Monoclinic Si3GeSeS3 from first principles

Si3GeSeS3 was modelled from SiTe (Cmc21) by replacing 25% of the Si by Ge in an ordered pattern, then replacing Te by Se, then replacing 75% of the Se by S in an ordered pattern.

Method
The geometry is from rVV10 (our DFT code, 420 eV cutoff) under symmetry constraints. Single-point runs followed with the hybrid HSE06 (our DFT code). Values from r2SCAN+rVV10 (our DFT code) and BEEF-vdW (VASP) follow a separate relaxation.

Computing times, on virtual CPUs of a shared AMD EPYC server
Method | k-points | One run
rVV10 (our DFT code) | 7×7×5 | 63 s on 1 CPU
BEEF-vdW (VASP) | 7×7×5 | not given
r2SCAN+rVV10 (our DFT code) | 7×7×5 | 90 s on 1 CPU
HSE06 (our DFT code) | 7×7×5 | 4.5 min on 6 CPUs
One run is the wall time to compute the 8-atom cell from scratch, at fixed geometry with those k-points, plus any analysis of its bands, orbitals and charges, which differs between methods.

BEEF-vdW is a GGA with nonlocal correlation for dispersion forces, fitted with surface chemistry in mind. BEEF-vdW typically makes a semiconductor's gap 0.9 eV too narrow. The geometry comes from the rVV10 functional, which tends to make lattice constants too large, by up to about 3%.

Structure
The crystal is monoclinic, Cm (No. 8), with a = 6.878 Å, b = 8.082 Å, c = 7.025 Å, β = 104.3°. Its sites are Ge 2a (0.698, 0, 0.914); Si 2a (0.202, 0, 0.901), 4b (0.248, 0.243, 0.103); S 4b (0.049, 0.248, 0.304), 2a (0.390, 0, 0.698); Se 2a (0.896, 0, 0.674).

Properties
Property | Method and value
Band gap (eV) | rVV10 gives 0.00, HSE06 gives 0.71, r2SCAN+rVV10 gives 0.17, BEEF-vdW gives 0.36
Volume per atom (Å³) | rVV10 gives 23.65, r2SCAN+rVV10 gives 23.23, BEEF-vdW gives 25.48
Bulk modulus (GPa) | rVV10 gives 31
Harmonic-mean electron mass (m_e) | HSE06 gives 0.295, BEEF-vdW gives 0.294
Harmonic-mean hole mass (m_e) | HSE06 gives 0.29, BEEF-vdW gives 0.28
Shear modulus (GPa) | rVV10 gives 18

It has no band gap in rVV10.

Stability
At 0 K, rVV10 finds no imaginary vibration at the zone centre, though r2SCAN+rVV10 finds it unstable, with imaginary vibration at the zone centre (down to 28i cm⁻¹).